Trigonal TiBi2FeO6 from first principles

The starting structure is Materials Project mp-550745.

Method
Structure relaxed by PBEsol in our DFT code. Also run on that structure: rev-vdW-DF2+U (VASP; U = 4.2 eV on Ti d, U = 4 eV on Fe d). Relaxed separately: the machine-learned potential MACE-MPA-0.

Computing times, on virtual CPUs of a shared AMD EPYC server
Method | k-points | One run
PBEsol (our DFT code) | 7×7×7 | 89 s on 1 CPU
rev-vdW-DF2+U (VASP) | 7×7×7 | not given
r2SCAN (our DFT code) | 7×7×7 | 84 s on 1 CPU
HSE06 (our DFT code) | 7×7×7 | 86 s on 12 CPUs
MACE-MPA-0 | n/a | under 1 s on 1 CPU
PBEsol+DMFT (w2dynamics) | 8×8×8 | not given
One run is the wall time to compute the 10-atom cell from scratch, at fixed geometry with those k-points, plus any analysis of its bands, orbitals and charges, which differs between methods. DMFT's k-points and times are for primitive cells, which can have fewer atoms, and one run covers its bands and all the iterations of its loop.

Spin-orbit coupling is left out of the properties listed below, though the crystal holds Bi. Bulk TiBi2FeO6 was computed with parallel spins. At its relaxed geometry under PBEsol, the lower of two antiparallel starts ends about 25 meV per magnetic atom higher, and no other order was tried.

Structure
The crystal is trigonal (R3). Its primitive cell in POSCAR format:
TiBi2FeO6
1.0
2.8061 1.6201 4.523
-2.8061 1.6201 4.523
0 -3.2402 4.523
O Ti Fe Bi
6 1 1 2
Direct
0.621 0.4754 0.0508
0.4754 0.0508 0.621
0.0508 0.621 0.4754
0.5789 0.951 0.1181
0.951 0.1181 0.5789
0.1181 0.5789 0.951
0.7814 0.7814 0.7814
0.2793 0.2793 0.2793
0.0077 0.0077 0.0077
0.5071 0.5071 0.5071

Properties
Band gap (eV): PBEsol gives 0.00, rev-vdW-DF2+U gives 1.57
Formation energy (eV/atom): PBEsol gives −1.733
Spin moment per atom (μB): PBEsol gives 0.40, rev-vdW-DF2+U gives 0.40
Volume per atom (Å³): PBEsol gives 12.34, MACE-MPA-0 gives 13.25
Bulk modulus (GPa): PBEsol gives 107, MACE-MPA-0 gives 93

It has no band gap in PBEsol, and the states at the Fermi level are mainly Fe d. Dynamical mean-field theory (PBEsol+DMFT in w2dynamics; U = 7.2 eV and J = 0.82 eV on Fe d; a static U of 8 eV on O p) describes the paramagnet at 600 K. Such results depend on U and J, and a gap is typically 0.6 eV off. The paramagnet is an insulator, whose states are 89% Fe d just below the gap and 1% just above. It has a gap of about 1.2 eV and unscreened d moments of up to 3.8 μB.

Stability
At 0 K, PBEsol finds no imaginary vibration at the zone centre, though r2SCAN in our DFT code finds it unstable against strain.